Relaxed structures: MgRu2Sn2

Films of MgRu2Sn2 with (100) faces were cut to different thicknesses. Each has the bulk's composition, and bare surfaces. Indices refer to the conventional cell of the ordered crystal (P4/mbm). The in-plane lattice was held at the bulk's, and all atoms relaxed.

MgRu2Sn2 (P4/mbm), relaxed in PBEsol:
{"group": "P4/mbm", "cell": {"a": 7.439, "c": 3.183}, "sites": [["Mg", "2a", 0, 0, 0], ["Ru", "4g", 0.1427, 0.6427, 0], ["Sn", "4h", 0.1546, 0.3454, 0.5]]}

The (100) surface of MgRu2Sn2 (P4/mbm), 3.7 Å film, relaxed in r2SCAN:
5
Lattice="7.452 0 0 0 3.2089 0 0 0 15.3001" pbc="T T F"
Sn 1.052 1.604 6.042
Ru 6.437 0 7.014
Mg 3.726 0 7.65
Ru 1.015 0 8.286
Sn 6.4 1.604 9.258

The (100) surface of MgRu2Sn2 (P4/mbm), 3.7 Å film, relaxed in PBEsol:
5
Lattice="7.4392 0 0 0 3.1829 0 0 0 15.3001" pbc="T T F"
Sn 1.054 1.591 6.049
Ru 6.429 0 7.01
Mg 3.72 0 7.65
Ru 1.01 0 8.29
Sn 6.386 1.591 9.251

The (100) surface of MgRu2Sn2 (P4/mbm), 7.4 Å film, relaxed in r2SCAN:
10
Lattice="7.452 0 0 0 3.2089 0 0 0 19.0194" pbc="T T F"
Sn 1.084 1.604 6.412
Ru 6.382 0 6.709
Mg 3.732 0 7.603
Ru 1.111 0 8.664
Sn 6.322 1.604 8.809
Sn 2.596 1.604 10.211
Ru 4.837 0 10.356
Mg 0.006 0 11.417
Ru 2.656 0 12.31
Sn 4.81 1.604 12.607

The (100) surface of MgRu2Sn2 (P4/mbm), 7.4 Å film, relaxed in PBEsol:
10
Lattice="7.4392 0 0 0 3.1829 0 0 0 19.0194" pbc="T T F"
Sn 1.046 1.591 6.381
Ru 6.349 0 6.75
Mg 3.74 0 7.594
Ru 1.13 0 8.629
Sn 6.333 1.591 8.852
Sn 2.613 1.591 10.167
Ru 4.85 0 10.39
Mg 0.02 0 11.426
Ru 2.629 0 12.27
Sn 4.766 1.591 12.638

The (100) surface of MgRu2Sn2 (P4/mbm), 11.2 Å film, relaxed in r2SCAN:
15
Lattice="7.452 0 0 0 3.2089 0 0 0 22.7388" pbc="T T F"
Sn 1.356 1.604 6.52
Ru 6.65 0 6.658
Mg 3.852 0 7.549
Sn 6.329 1.604 8.738
Ru 1.116 0 8.78
Sn 2.651 1.604 10.208
Ru 4.847 0 10.323
Mg 0 0 11.369
Ru 2.605 0 12.416
Sn 4.801 1.604 12.53
Ru 6.336 0 13.959
Sn 1.123 1.604 14.001
Mg 3.6 0 15.19
Ru 0.802 0 16.081
Sn 6.096 1.604 16.219

The (100) surface of MgRu2Sn2 (P4/mbm), 11.2 Å film, relaxed in PBEsol:
15
Lattice="7.4392 0 0 0 3.1829 0 0 0 22.7388" pbc="T T F"
Sn 1.289 1.591 6.475
Ru 6.574 0 6.698
Mg 3.837 0 7.552
Ru 1.125 0 8.737
Sn 6.324 1.591 8.785
Sn 2.645 1.591 10.186
Ru 4.839 0 10.347
Mg 0 0 11.369
Ru 2.601 0 12.392
Sn 4.794 1.591 12.553
Ru 6.315 0 14.002
Sn 1.115 1.591 13.954
Mg 3.603 0 15.187
Ru 0.865 0 16.04
Sn 6.15 1.591 16.264
